Triclinic MgMn2NbO6 from first principles

The starting structure is a calculated one from the Alexandria database (agm004952730).

How was it computed?
Our DFT code relaxed the cell in HSE06, with our DFT code's soft PAW datasets, plane waves to 420 eV, Gaussian smearing of 0.02 eV, and energies, forces and stresses corrected to twice the k-points along each axis by r2SCAN's change. That geometry also served for PBEsol+U (VASP; U = 4.5 eV on Mn d, U = 7 eV on Cu d). A copy was also relaxed with r2SCAN (our DFT code).

Computing times, on virtual CPUs of a shared AMD EPYC server
Method | k-points | One run
HSE06 (our DFT code) | 3×3×3 | 1.7 min on 1 CPU
r2SCAN (our DFT code) | 6×7×6 | 2 min on 2 CPUs
PBEsol+U (VASP) | 6×7×6 | not given
r2SCAN+rVV10 (our DFT code) | 6×7×6 | 69 s on 2 CPUs
HSE12 (our DFT code) | 3×3×3 | 95 s on 1 CPU
PBEsol+DMFT (w2dynamics) | 8×8×6 | not given
One run is the wall time to compute the 10-atom cell from scratch, at fixed geometry with those k-points, plus any analysis of its bands, orbitals and charges, which differs between methods. Semilocal runs correct the energies, forces and stresses of HSE06 (our DFT code) and HSE12 (our DFT code) for a coarse k-mesh, and a single run's time leaves them out. DMFT's k-points and times are for primitive cells, which can have fewer atoms, and one run covers its bands and all the iterations of its loop.

The formation energy's elemental references include antiferromagnetic fcc Mn. The HSE06 k-mesh is coarse, which can put its gap about 0.05 eV off. Bulk MgMn2NbO6 was computed with one antiparallel order, which can lower its symmetry. At its relaxed geometry under PBEsol, the parallel order ends about 130 meV per magnetic atom higher, and no other order was tried.

Where are the atoms?
The crystal is triclinic (P1). Its primitive cell in fractional coordinates:
a, b, c = 5.169, 5.086, 5.698 Å; α, β, γ = 62.04°, 92.84°, 62.04°
O 0.1519 0.0383 0.3339
O 0.3113 0.1035 0.791
O 0.4036 0.454 0.2951
O 0.5982 0.4763 0.8003
O 0.8123 0.7772 0.3488
O 0.9008 0.7877 0.8088
Mg 0.0196 0.9952 0.9887
Mn 0.2198 0.5759 0.6154
Mn 0.7294 0.555 0.1454
Nb 0.5322 0.9722 0.5206

What does the calculation predict?
Method | Band gap (eV) | Formation energy (eV/atom) | Spin moment per atom (μB) | Volume per atom (Å³)
HSE06 | 2.85 | −2.397 | 0.10 | 10.97
r2SCAN | 0.98 | −2.536 | 0.10 | 10.92
PBEsol+U | 1.68 | n/a | 0.10 | n/a

Dynamical mean-field theory (PBEsol+DMFT in w2dynamics; U = 6.8 eV and J = 0.76 eV on Mn d; a static U of 8 eV on O p) describes the paramagnet at 600 K. Such results depend on U and J, and a gap is typically 0.6 eV off. The paramagnet is an insulator, whose states are 61% Mn d just below the gap and 23% just above. It has a gap of about 2.0 eV and unscreened d moments of up to 4.8 μB. These are doubtful, since the loop parted the Mn sites' d counts by 0.3 electrons, which may be an artefact of its fixed density.

What is known of its stability?
At 0 K, PBEsol in our DFT code finds no imaginary vibration at the zone centre.